Relaxed structures: Nb3V3SnGe

A uniaxial stress strained Nb3V3SnGe along [010]. Positive strain is tensile. The atoms and the rest of the lattice relaxed, so that the only stress is the imposed one.

Nb3V3SnGe (Pmm2), -0.8% uniaxial strain along [010], relaxed in PBE (GPAW):
{"group": "Pmm2", "cell": {"a": 5.094, "b": 5.099, "c": 5.013}, "sites": [["Ge", "1d", 0.5, 0.5, 0.4963], ["Nb", "1c", 0.5, 0, 0.7333], ["Nb", "2f", 0.2528, 0.5, 0.9985], ["Sn", "1a", 0, 0, 0.0087], ["V", "1c", 0.5, 0, 0.2569], ["V", "2g", 0, 0.2659, 0.5039]]}

Nb3V3SnGe (Pmm2), -1.6% uniaxial strain along [010], relaxed in PBE (GPAW):
{"group": "Pmm2", "cell": {"a": 5.053, "b": 5.108, "c": 5.03}, "sites": [["Ge", "1d", 0.5, 0.5, 0.4959], ["Nb", "1c", 0.5, 0, 0.7315], ["Nb", "2f", 0.2529, 0.5, 0.998], ["Sn", "1a", 0, 0, 0.0095], ["V", "1c", 0.5, 0, 0.2588], ["V", "2g", 0, 0.2635, 0.5041]]}

Nb3V3SnGe (Pmm2), -2.4% uniaxial strain along [010], relaxed in PBE (GPAW):
{"group": "Pmm2", "cell": {"a": 5.012, "b": 5.114, "c": 5.047}, "sites": [["Ge", "1d", 0.5, 0.5, 0.4955], ["Nb", "1c", 0.5, 0, 0.7304], ["Nb", "2f", 0.2532, 0.5, 0.9977], ["Sn", "1a", 0, 0, 0.0103], ["V", "1c", 0.5, 0, 0.2599], ["V", "2g", 0, 0.2613, 0.5043]]}

Nb3V3SnGe (Pmm2), -2.4% uniaxial strain along [010], other dimensions held, relaxed in PBE (GPAW):
{"group": "Pmm2", "cell": {"a": 5.012, "b": 5.091, "c": 4.997}, "sites": [["Ge", "1d", 0.5, 0.5, 0.496], ["Nb", "1c", 0.5, 0, 0.731], ["Nb", "2f", 0.2526, 0.5, 0.9982], ["Sn", "1a", 0, 0, 0.0097], ["V", "1c", 0.5, 0, 0.2589], ["V", "2g", 0, 0.2626, 0.504]]}
